Relaxed structures: CdZn2O3

Shear strain was applied to CdZn2O3 between [100] and [010]. The strain is the decrease of the right angle between them, in hundredths of a radian. Indices refer to the conventional cell of the ordered crystal (Cm). Only the atoms relaxed in the strained cells.

CdZn2O3 (Cm), relaxed in LDA (CP2K):
{"group": "Cm", "cell": {"a": 12.233, "b": 3.286, "c": 7.867, "beta": 104.02}, "sites": [["Cd", "2a", 0.0624, 0, 0.5984], ["Cd", "2a", 0.4405, 0, 0.8987], ["O", "2a", 0.1036, 0.5, 0.0863], ["O", "2a", 0.1738, 0.5, 0.6998], ["O", "2a", 0.259, 0, 0.4035], ["O", "2a", 0.3048, 0, 0.0315], ["O", "2a", 0.4222, 0.5, 0.7168], ["O", "2a", 0.4763, 0.5, 0.3203], ["Zn", "2a", 0.1135, 0, 0.2243], ["Zn", "2a", 0.2209, 0.5, 0.9541], ["Zn", "2a", 0.2795, 0.5, 0.5484], ["Zn", "2a", 0.383, 0, 0.2786]]}

CdZn2O3 (Cm), +0.75% shear strain between [100] and [010], relaxed in r2SCAN (VASP):
12
Lattice="-0.0125 -3.338 0 6.1728 1.6921 0.0059 -1.9041 -0.0072 7.7224" pbc="T T T"
O 3.691 0.002 0.245
O 1.102 -1.662 0.671
Zn 0.984 0.009 1.727
Zn 4.195 0.024 2.149
O 5.253 -1.65 2.479
O 2.42 0.012 3.131
Zn 2.404 -1.656 4.247
Cd -0.36 0.006 4.612
O 0.793 -1.669 5.406
O 3.841 -1.66 5.547
Cd 3.723 0.01 6.941
Zn 0.9 -1.672 7.368

CdZn2O3 (Cm), +0.75% shear strain between [100] and [010], relaxed in PBEsol (VASP):
12
Lattice="-0.0125 -3.3288 0 6.1662 1.6875 -0.0013 -1.9111 -0.0072 7.7096" pbc="T T T"
O 3.696 0.01 0.238
O 1.101 -1.66 0.665
Zn 0.972 0.004 1.723
Zn 4.189 0.017 2.142
O 5.246 -1.65 2.475
O 2.418 0.009 3.116
Zn 2.392 -1.656 4.231
Cd -0.372 0.009 4.611
O 0.785 -1.662 5.393
O 3.828 -1.653 5.533
Cd 3.713 0.012 6.922
Zn 0.895 -1.658 7.354

CdZn2O3 (Cm), +0.75% shear strain between [100] and [010], relaxed in LDA (CP2K):
12
Lattice="-0.0124 -3.2858 0 6.1227 1.6657 -0.0051 -1.9024 -0.0071 7.6346" pbc="T T T"
O 3.668 0.008 0.238
O 1.097 -1.639 0.657
Zn 0.961 0.004 1.711
Zn 4.156 0.016 2.123
O 5.211 -1.63 2.441
O 2.401 0.01 3.078
Zn 2.371 -1.632 4.183
Cd -0.375 0.009 4.569
O 0.789 -1.64 5.341
O 3.796 -1.63 5.468
Cd 3.677 0.014 6.856
Zn 0.88 -1.639 7.283

CdZn2O3 (Cm), +1.5% shear strain between [100] and [010], relaxed in r2SCAN (VASP):
12
Lattice="-0.025 -3.338 0 6.179 1.7153 0.0059 -1.9041 -0.0144 7.7224" pbc="T T T"
O 3.691 0.009 0.245
O 1.096 -1.658 0.671
Zn 0.984 0.012 1.727
Zn 4.195 0.04 2.149
O 5.247 -1.638 2.48
O 2.421 0.023 3.131
Zn 2.397 -1.646 4.247
Cd -0.361 0.016 4.612
O 0.787 -1.665 5.406
O 3.834 -1.646 5.547
Cd 3.723 0.025 6.941
Zn 0.894 -1.669 7.368

CdZn2O3 (Cm), +1.5% shear strain between [100] and [010], relaxed in PBEsol (VASP):
12
Lattice="-0.025 -3.3288 0 6.1724 1.7106 -0.0013 -1.9111 -0.0143 7.7096" pbc="T T T"
O 3.696 0.018 0.238
O 1.095 -1.657 0.665
Zn 0.972 0.008 1.723
Zn 4.189 0.035 2.142
O 5.24 -1.636 2.476
O 2.418 0.019 3.116
Zn 2.386 -1.646 4.231
Cd -0.372 0.019 4.611
O 0.779 -1.658 5.393
O 3.821 -1.642 5.533
Cd 3.713 0.025 6.922
Zn 0.888 -1.654 7.354

CdZn2O3 (Cm), +1.5% shear strain between [100] and [010], relaxed in LDA (CP2K):
12
Lattice="-0.0248 -3.2858 0 6.1289 1.6885 -0.0051 -1.9024 -0.0141 7.6346" pbc="T T T"
O 3.668 0.016 0.238
O 1.091 -1.636 0.657
Zn 0.961 0.007 1.711
Zn 4.156 0.034 2.123
O 5.205 -1.616 2.441
O 2.401 0.02 3.078
Zn 2.364 -1.622 4.183
Cd -0.375 0.021 4.569
O 0.782 -1.635 5.341
O 3.79 -1.621 5.468
Cd 3.677 0.024 6.856
Zn 0.874 -1.635 7.282

CdZn2O3 (Cm), +2.25% shear strain between [100] and [010], relaxed in r2SCAN (VASP):
12
Lattice="-0.0375 -3.338 0 6.1853 1.7385 0.006 -1.9041 -0.0215 7.7224" pbc="T T T"
O 3.691 0.015 0.245
O 1.089 -1.655 0.671
Zn 0.984 0.015 1.727
Zn 4.195 0.055 2.149
O 5.24 -1.625 2.48
O 2.421 0.033 3.131
Zn 2.391 -1.635 4.247
Cd -0.361 0.026 4.613
O 0.781 -1.662 5.406
O 3.828 -1.631 5.547
Cd 3.723 0.042 6.941
Zn 0.888 -1.667 7.368

CdZn2O3 (Cm), +2.25% shear strain between [100] and [010], relaxed in PBEsol (VASP):
12
Lattice="-0.0375 -3.3288 0 6.1786 1.7337 -0.0013 -1.9111 -0.0215 7.7096" pbc="T T T"
O 3.696 0.026 0.238
O 1.088 -1.653 0.664
Zn 0.972 0.011 1.723
Zn 4.189 0.052 2.142
O 5.234 -1.622 2.476
O 2.417 0.029 3.116
Zn 2.38 -1.636 4.231
Cd -0.371 0.029 4.612
O 0.773 -1.654 5.393
O 3.816 -1.631 5.532
Cd 3.712 0.037 6.921
Zn 0.882 -1.649 7.355

CdZn2O3 (Cm), +2.25% shear strain between [100] and [010], relaxed in LDA (CP2K):
12
Lattice="-0.0372 -3.2858 0 6.1351 1.7113 -0.0051 -1.9024 -0.0212 7.6346" pbc="T T T"
O 3.668 0.024 0.237
O 1.085 -1.633 0.657
Zn 0.961 0.01 1.711
Zn 4.156 0.053 2.123
O 5.198 -1.601 2.442
O 2.401 0.03 3.078
Zn 2.358 -1.613 4.184
Cd -0.376 0.034 4.569
O 0.776 -1.629 5.341
O 3.784 -1.613 5.468
Cd 3.678 0.033 6.856
Zn 0.867 -1.63 7.282
